Relaxed structures: Ba2MgH6

In Ba2MgH6, a fraction x of the Ba atoms was replaced by Sr. Every composition used one cell of 9 atoms with 2 of these sites, and the atoms and the lattice relaxed.

Ba2MgH6 (P-3m1), relaxed in r2SCAN (VASP):
{"group": "P-3m1", "cell": {"a": 5.685, "c": 4.513}, "sites": [["Ba", "2d", "1/3", "2/3", 0.2674], ["H", "6i", 0.1709, 0.3418, 0.7751], ["Mg", "1a", 0, 0, 0]]}

Ba2MgH6 (P-3m1), relaxed in PBEsol (GPAW):
{"group": "P-3m1", "cell": {"a": 5.628, "c": 4.467}, "sites": [["Ba", "2d", "1/3", "2/3", 0.2669], ["H", "6i", 0.1732, 0.3464, 0.7725], ["Mg", "1a", 0, 0, 0]]}

Ba2MgH6 (P-3m1), relaxed in LDA (ABINIT):
{"group": "P-3m1", "cell": {"a": 5.561, "c": 4.426}, "sites": [["Ba", "2d", "1/3", "2/3", 0.2681], ["H", "6i", 0.1735, 0.3471, 0.7724], ["Mg", "1a", 0, 0, 0]]}

Ba2MgH6 (P-3m1), relaxed in r2SCAN+D3(BJ) (VASP):
{"group": "P-3m1", "cell": {"a": 5.649, "c": 4.481}, "sites": [["Ba", "2d", "1/3", "2/3", 0.2684], ["H", "6i", 0.1711, 0.3422, 0.7742], ["Mg", "1a", 0, 0, 0]]}

BaSrMgH6 (P3m1), relaxed in PBEsol (GPAW):
{"group": "P3m1", "cell": {"a": 5.527, "c": 4.326}, "sites": [["Ba", "1c", "2/3", "1/3", 0.7315], ["H", "3d", 0.1772, 0.3543, 0.7689], ["H", "3d", 0.3486, 0.1743, 0.2333], ["Mg", "1a", 0, 0, 0.0035], ["Sr", "1b", "1/3", "2/3", 0.2585]]}

BaSrMgH6 (P3m1), relaxed in LDA (ABINIT):
{"group": "P3m1", "cell": {"a": 5.459, "c": 4.283}, "sites": [["Ba", "1c", "2/3", "1/3", 0.731], ["H", "3d", 0.1778, 0.3556, 0.7686], ["H", "3d", 0.3492, 0.1746, 0.2336], ["Mg", "1a", 0, 0, 0.0036], ["Sr", "1b", "1/3", "2/3", 0.2587]]}

BaSrMgH6 (P3m1), relaxed in r2SCAN+D3(BJ) (VASP):
{"group": "P3m1", "cell": {"a": 5.548, "c": 4.339}, "sites": [["Ba", "1c", "2/3", "1/3", 0.7302], ["H", "3d", 0.1751, 0.3503, 0.7709], ["H", "3d", 0.3445, 0.1722, 0.2315], ["Mg", "1a", 0, 0, 0.0032], ["Sr", "1b", "1/3", "2/3", 0.2592]]}

Sr2MgH6 (P-3m1), relaxed in r2SCAN (VASP):
{"group": "P-3m1", "cell": {"a": 5.469, "c": 4.19}, "sites": [["H", "6i", 0.1765, 0.353, 0.7653], ["Mg", "1a", 0, 0, 0], ["Sr", "2d", "1/3", "2/3", 0.2635]]}

Sr2MgH6 (P-3m1), relaxed in LDA (ABINIT):
{"group": "P-3m1", "cell": {"a": 5.335, "c": 4.104}, "sites": [["H", "6i", 0.1794, 0.3588, 0.7619], ["Mg", "1a", 0, 0, 0], ["Sr", "2d", "1/3", "2/3", 0.263]]}
